Crystal record: Sc4Hf2TlIn (P4/mmm)

This crystal was built from Sc2ZrIn (P4/mmm) by replacing Zr by Hf, then making a 1 + 1 superlattice of In and Tl (001) planes.

Method
Structure relaxed by r2SCAN in our DFT code. Relaxed separately: the hybrid HSE06 (our DFT code) and PBEsol (our DFT code).

Computing times, on virtual CPUs of a shared AMD EPYC server
Method | k-points | One run
r2SCAN (our DFT code) | 12×12×3 | 76 s on 1 CPU
r2SCAN (VASP) | 12×12×3 | not given
PBEsol (our DFT code) | 12×12×3 | 52 s on 1 CPU
v2-sregTM (VASP) | 12×12×3 | not given
TPSS (VASP) | 12×12×3 | not given
HSE06 (our DFT code) | 11×11×3 | 39 s on 12 CPUs
HISS (our DFT code) | 11×11×3 | 52 s on 12 CPUs
One run is the wall time to compute the 8-atom cell from scratch, at fixed geometry with those k-points, plus any analysis of its bands, orbitals and charges, which differs between methods.

HSE06 tends to make a metal's bands too wide and its moments too large, so a GGA is often nearer to measurement. The density of states is a broadened average over interpolated bands, and can be 20% or more from the value at the Fermi level itself. The k-mesh alone can make changes of about 3% in the density of states, so its trend here is hardly resolved.

Structure
data_Sc4Hf2TlIn
_symmetry_space_group_name_H-M 'P4/mmm'
_symmetry_Int_Tables_number 123
_cell_length_a 3.312
_cell_length_b 3.312
_cell_length_c 16.717
_cell_angle_alpha 90
_cell_angle_beta 90
_cell_angle_gamma 90
loop_
_atom_site_label
_atom_site_fract_x
_atom_site_fract_y
_atom_site_fract_z
Sc1 0 0 0.123
Sc2 0 0 0.378
Hf1 0.5 0.5 0.2504
Tl1 0.5 0.5 0
In1 0.5 0.5 0.5

Properties
Formation energy (eV/atom): r2SCAN gives −0.233, HSE06 gives −0.222, PBEsol gives −0.222
Volume per atom (Å³): r2SCAN gives 22.92, HSE06 gives 23.10, PBEsol gives 22.13
Bulk modulus (GPa): PBEsol gives 80
Density of states within 0.4 eV of E_F (states/eV per atom): r2SCAN gives 0.93, HSE06 gives 0.75, PBEsol gives 0.99
Shear modulus (GPa): PBEsol gives 45
Debye temperature from elasticity (K): PBEsol gives 281

It has no band gap in r2SCAN, and the states at the Fermi level are mainly Sc d and Hf d. It has none in HSE06 or HISS either.

Stability
At 0 K, PBEsol finds no imaginary vibration at the zone centre.